Computed properties of Al2InGa3N3Sb3 (P31m)

Al2InGa3N3Sb3 was modelled from InGaNP (P3m1; itself made from GaN by substitution) by replacing 66.7% of the In by Al in an ordered pattern, then replacing P by Sb.

Structure relaxed by r2SCAN in the program VASP. Relaxed separately: PBEsol (VASP) and the machine-learned potential MACE-MPA-0.

Computing times, on virtual CPUs of a shared Intel Xeon server
Method | k-points | One run
r2SCAN (VASP) | 6×6×5 | 4.7 min on 2 CPUs
PBEsol (VASP) | 6×6×5 | 4.2 min on 1 CPU
HSEsol (VASP) | 3×3×3 | 7.2 min on 12 CPUs
MACE-MPA-0 | n/a | under 1 s on 1 CPU
One run is the wall time to compute the 12-atom cell from scratch, at fixed geometry with those k-points, plus any analysis of its bands, orbitals and charges, which differs between methods.

A machine-learned potential finds that this structure, once disturbed, distorts and gains at least 40 meV per atom. The density of states is a broadened average over interpolated bands, and can be 20% or more from the value at the Fermi level itself.

The crystal is trigonal (P31m). Its primitive cell in extended XYZ format, in Å:
12
Lattice="5.5242 -3.1894 0 -5.5242 -3.1894 0 0 0 -6.7916" pbc="T T T"
N -3.683 -3.026 -4.371
N -0.779 -1.676 -4.371
N -1.062 -4.866 -4.371
Sb 0 0 -1.083
Sb -1.841 -3.189 -1.083
Sb 1.841 -3.189 -0.463
Ga -3.683 -2.361 -6.143
Ga -0.203 -2.009 -6.143
Ga -1.638 -5.198 -6.143
Al 0 0 -3.94
Al -1.841 -3.189 -3.94
In 1.841 -3.189 -3.792

At 0 K, MACE-MPA-0 finds it unstable, with imaginary vibration at the zone centre (down to 39i cm⁻¹).

Property | Method and value
Formation energy (eV/atom) | r2SCAN gives −0.215, PBEsol gives −0.165, MACE-MPA-0 gives −0.188
Volume per atom (Å³) | r2SCAN gives 19.94, PBEsol gives 19.62, MACE-MPA-0 gives 20.15
Density of states within 0.4 eV of E_F (states/eV per atom) | r2SCAN gives 0.22, PBEsol gives 0.21

It has no band gap in r2SCAN, and the states at the Fermi level are mainly Sb p and Ga p.